Tetragonal Nb3HfCN3 from first principles

This crystal was built from Ti3HfCN3 (P4mm; itself made from TiN by substitution) by replacing Ti by Nb.

r2SCAN: meta-GGA DFT (our DFT code), gave the structure
PBEsol: plane-wave DFT (our DFT code), relaxed for itself
MACE-MPA-0: machine-learned potential, relaxed for itself
MS1: meta-GGA DFT (VASP), relaxed for itself

Computing times, on virtual CPUs of a shared AMD EPYC server
Method | k-points | One run
r2SCAN (our DFT code) | 13×13×5 | 64 s on 1 CPU
PBEsol (our DFT code) | 13×13×5 | 42 s on 1 CPU
r2SCAN+SOC (our DFT code) | 13×13×5 | 2.6 min on 1 CPU
MS1 (VASP) | 13×13×5 | not given
HSE06 (our DFT code) | 11×11×4 | 53 s on 6 CPUs
HISS (our DFT code) | 11×11×4 | 62 s on 6 CPUs
MACE-MPA-0 | n/a | under 1 s on 1 CPU
One run is the wall time to compute the 8-atom cell from scratch, at fixed geometry with those k-points, plus any analysis of its bands, orbitals and charges, which differs between methods.

A machine-learned potential finds that this structure, once disturbed, distorts and gains at least 20 meV per atom. The formation energy's elemental references include diamond-cubic C. MS1 is a meta-GGA “made simple”, with one fitted parameter. The density of states is a broadened average over interpolated bands, and can be 20% or more from the value at the Fermi level itself.

The crystal is tetragonal (P4mm). Its primitive cell in POSCAR format:
Nb3HfCN3
1.0
3.145 0 0
0 3.145 0
0 0 8.9854
C N Nb Hf
1 3 3 1
Direct
0 0 0.7481
0.5 0.5 0.501
0 0 0.2475
0.5 0.5 0.0026
0.5 0.5 0.7428
0 0 0.5008
0.5 0.5 0.2595
0 0 0.9977

Property | r2SCAN | PBEsol | MACE-MPA-0 | MS1
Formation energy (eV/atom) | −1.203 | −1.207 | −1.088 | −1.038
Volume per atom (Å³) | 11.11 | 10.88 | 11.30 | 11.02
Bulk modulus (GPa) | n/a | 311 | 304 | n/a
Density of states at E_F (states/eV per atom) | 0.42 | 0.42 | n/a | 0.41
Shear modulus (GPa) | n/a | 168 | 106 | n/a
Debye temperature from elasticity (K) | n/a | 620 | 500 | n/a
Highest phonon at Γ (cm⁻¹) | n/a | 627 | 541 | n/a

It has no band gap in r2SCAN, and the states at the Fermi level are mainly Nb d. It has none in HSE06 or HISS either.

At 0 K, PBEsol finds no imaginary vibration at the zone centre, though MACE-MPA-0 finds it unstable, with imaginary vibration in a supercell of 32 atoms (down to 61i cm⁻¹).